Relaxed structures: KRhTe2

In KRhTe2, one Rh atom in 7 was replaced by Mn, Sn or Pt. All runs used one cell of 28 atoms, in which the atoms and the lattice relaxed.

KRhTe2 (R3m), relaxed in r2SCAN:
{"group": "R3m", "cell": {"a": 4.098, "c": 23.329}, "sites": [["K", "3a", 0, 0, 0.0002], ["Rh", "3a", 0, 0, 0.1675], ["Te", "3a", 0, 0, 0.5566], ["Te", "3a", 0, 0, 0.7783]]}

KRhTe2 (R3m), relaxed in r2SCAN+rVV10:
{"group": "R3m", "cell": {"a": 4.077, "c": 23.132}, "sites": [["K", "3a", 0, 0, 0], ["Rh", "3a", 0, 0, 0.1676], ["Te", "3a", 0, 0, 0.5572], ["Te", "3a", 0, 0, 0.7777]]}

KRhTe2 (R3m), relaxed in HISS:
{"group": "R3m", "cell": {"a": 4.059, "c": 23.483}, "sites": [["K", "3a", 0, 0, 0.9997], ["Rh", "3a", 0, 0, 0.8326], ["Te", "3a", 0, 0, 0.2213], ["Te", "3a", 0, 0, 0.4439]]}

Mn substituting for Rh in KRhTe2 (R3m), 1 in 7, spin-polarized, relaxed in r2SCAN:
{"group": "R3", "cell": {"a": 10.863, "c": 23.529}, "sites": [["K", "3a", 0, 0, 0.857], ["K", "9b", 0.0477, 0.8109, 0.5243], ["K", "9b", 0.1472, 0.4312, 0.8561], ["Mn", "3a", 0, 0, 0.6891], ["Rh", "9b", 0.0464, 0.8103, 0.3564], ["Rh", "9b", 0.1437, 0.4304, 0.6898], ["Te", "3a", 0, 0, 0.0777], ["Te", "3a", 0, 0, 0.3015], ["Te", "9b", 0.0481, 0.8103, 0.9677], ["Te", "9b", 0.0493, 0.8018, 0.7485], ["Te", "9b", 0.1354, 0.4188, 0.2978], ["Te", "9b", 0.1436, 0.4291, 0.0786]]}

Mn substituting for Rh in KRhTe2 (R3m), 1 in 7, spin-polarized, relaxed in PBEsol:
{"group": "R3", "cell": {"a": 10.772, "c": 23.135}, "sites": [["K", "3a", 0, 0, 0.5707], ["K", "9b", 0.0489, 0.2363, 0.2387], ["K", "9b", 0.1435, 0.7143, 0.5713], ["Mn", "3a", 0, 0, 0.7396], ["Rh", "9b", 0.0475, 0.2373, 0.4055], ["Rh", "9b", 0.1436, 0.7141, 0.739], ["Te", "3a", 0, 0, 0.1268], ["Te", "3a", 0, 0, 0.3511], ["Te", "9b", 0.0483, 0.2379, 0.0172], ["Te", "9b", 0.049, 0.2442, 0.7964], ["Te", "9b", 0.1381, 0.7153, 0.3479], ["Te", "9b", 0.1436, 0.715, 0.127]]}

Mn substituting for Rh in KRhTe2 (R3m), 1 in 7, spin-polarized, relaxed in r2SCAN+rVV10:
{"group": "R3", "cell": {"a": 10.801, "c": 23.337}, "sites": [["K", "3a", 0, 0, 0.5714], ["K", "9b", 0.0491, 0.2353, 0.2389], ["K", "9b", 0.1444, 0.7145, 0.571], ["Mn", "3a", 0, 0, 0.7394], ["Rh", "9b", 0.0468, 0.2365, 0.4056], ["Rh", "9b", 0.1435, 0.7133, 0.7389], ["Te", "3a", 0, 0, 0.1276], ["Te", "3a", 0, 0, 0.3504], ["Te", "9b", 0.0479, 0.2377, 0.0161], ["Te", "9b", 0.0499, 0.2472, 0.798], ["Te", "9b", 0.1355, 0.7159, 0.3463], ["Te", "9b", 0.1436, 0.7148, 0.1281]]}

Sn substituting for Rh in KRhTe2 (R3m), 1 in 7, spin-polarized, relaxed in r2SCAN:
{"group": "R3", "cell": {"a": 10.907, "c": 23.788}, "sites": [["K", "3a", 0, 0, 0.144], ["K", "9b", 0.047, 0.2307, 0.8119], ["K", "9b", 0.1466, 0.7153, 0.1416], ["Rh", "9b", 0.0455, 0.2346, 0.9769], ["Rh", "9b", 0.1438, 0.7111, 0.3103], ["Sn", "3a", 0, 0, 0.3095], ["Te", "3a", 0, 0, 0.6979], ["Te", "3a", 0, 0, 0.9237], ["Te", "9b", 0.0469, 0.2369, 0.5884], ["Te", "9b", 0.0524, 0.2587, 0.3708], ["Te", "9b", 0.1217, 0.7183, 0.9152], ["Te", "9b", 0.1442, 0.7151, 0.699]]}

Sn substituting for Rh in KRhTe2 (R3m), 1 in 7, spin-polarized, relaxed in PBEsol:
{"group": "R3", "cell": {"a": 10.827, "c": 23.449}, "sites": [["K", "3a", 0, 0, 0.5724], ["K", "9b", 0.0471, 0.2307, 0.2405], ["K", "9b", 0.1467, 0.7152, 0.57], ["Rh", "9b", 0.046, 0.235, 0.4055], ["Rh", "9b", 0.1438, 0.7114, 0.7392], ["Sn", "3a", 0, 0, 0.7377], ["Te", "3a", 0, 0, 0.1263], ["Te", "3a", 0, 0, 0.3526], ["Te", "9b", 0.0471, 0.2372, 0.0175], ["Te", "9b", 0.0522, 0.2596, 0.7987], ["Te", "9b", 0.1201, 0.7181, 0.3444], ["Te", "9b", 0.1443, 0.7153, 0.1271]]}

Sn substituting for Rh in KRhTe2 (R3m), 1 in 7, spin-polarized, relaxed in r2SCAN+rVV10:
{"group": "R3", "cell": {"a": 10.842, "c": 23.601}, "sites": [["K", "3a", 0, 0, 0.856], ["K", "9b", 0.0489, 0.8137, 0.525], ["K", "9b", 0.1499, 0.4365, 0.855], ["Rh", "9b", 0.0445, 0.8104, 0.3563], ["Rh", "9b", 0.1442, 0.4318, 0.6896], ["Sn", "3a", 0, 0, 0.6907], ["Te", "3a", 0, 0, 0.0767], ["Te", "3a", 0, 0, 0.3015], ["Te", "9b", 0.0484, 0.8108, 0.967], ["Te", "9b", 0.0516, 0.7886, 0.7519], ["Te", "9b", 0.1276, 0.4086, 0.2955], ["Te", "9b", 0.1431, 0.4296, 0.0789]]}

Sn substituting for Rh in KRhTe2 (R3m), 1 in 7, spin-polarized, relaxed in HISS:
{"group": "R3", "cell": {"a": 10.814, "c": 23.893}, "sites": [["K", "3a", 0, 0, 0.1437], ["K", "9b", 0.0473, 0.2314, 0.8119], ["K", "9b", 0.1461, 0.7147, 0.1417], ["Rh", "9b", 0.0453, 0.2346, 0.9769], ["Rh", "9b", 0.1437, 0.711, 0.3102], ["Sn", "3a", 0, 0, 0.3097], ["Te", "3a", 0, 0, 0.6974], ["Te", "3a", 0, 0, 0.9241], ["Te", "9b", 0.0467, 0.2365, 0.589], ["Te", "9b", 0.0528, 0.2592, 0.3705], ["Te", "9b", 0.1225, 0.7187, 0.9157], ["Te", "9b", 0.1442, 0.7147, 0.6982]]}

Pt substituting for Rh in KRhTe2 (R3m), 1 in 7, relaxed in r2SCAN:
{"group": "R3", "cell": {"a": 10.862, "c": 23.393}, "sites": [["K", "3a", 0, 0, 0.5723], ["K", "9b", 0.0471, 0.2361, 0.2388], ["K", "9b", 0.1441, 0.7156, 0.5712], ["Pt", "3a", 0, 0, 0.7385], ["Rh", "9b", 0.0476, 0.2377, 0.4057], ["Rh", "9b", 0.1431, 0.7141, 0.7388], ["Te", "3a", 0, 0, 0.1277], ["Te", "3a", 0, 0, 0.3502], ["Te", "9b", 0.0485, 0.2382, 0.016], ["Te", "9b", 0.049, 0.2417, 0.7948], ["Te", "9b", 0.1396, 0.7155, 0.3492], ["Te", "9b", 0.1439, 0.7153, 0.1284]]}

Pt substituting for Rh in KRhTe2 (R3m), 1 in 7, relaxed in PBEsol:
{"group": "R3", "cell": {"a": 10.808, "c": 22.98}, "sites": [["K", "3a", 0, 0, 0.572], ["K", "9b", 0.0472, 0.236, 0.2386], ["K", "9b", 0.1439, 0.7155, 0.5709], ["Pt", "3a", 0, 0, 0.7386], ["Rh", "9b", 0.0477, 0.2378, 0.4058], ["Rh", "9b", 0.1431, 0.7141, 0.739], ["Te", "3a", 0, 0, 0.1271], ["Te", "3a", 0, 0, 0.3509], ["Te", "9b", 0.0484, 0.2382, 0.0168], ["Te", "9b", 0.0491, 0.2421, 0.7942], ["Te", "9b", 0.1392, 0.7155, 0.3499], ["Te", "9b", 0.1438, 0.7153, 0.1277]]}

Pt substituting for Rh in KRhTe2 (R3m), 1 in 7, relaxed in r2SCAN+rVV10:
{"group": "R3", "cell": {"a": 10.801, "c": 23.202}, "sites": [["K", "3a", 0, 0, 0.8564], ["K", "9b", 0.0491, 0.8108, 0.5241], ["K", "9b", 0.1443, 0.4306, 0.8566], ["Pt", "3a", 0, 0, 0.69], ["Rh", "9b", 0.0474, 0.8097, 0.3563], ["Rh", "9b", 0.1432, 0.4289, 0.6895], ["Te", "3a", 0, 0, 0.0789], ["Te", "3a", 0, 0, 0.3003], ["Te", "9b", 0.0486, 0.8105, 0.9663], ["Te", "9b", 0.0488, 0.8063, 0.7466], ["Te", "9b", 0.1408, 0.4251, 0.2999], ["Te", "9b", 0.1436, 0.4284, 0.0797]]}
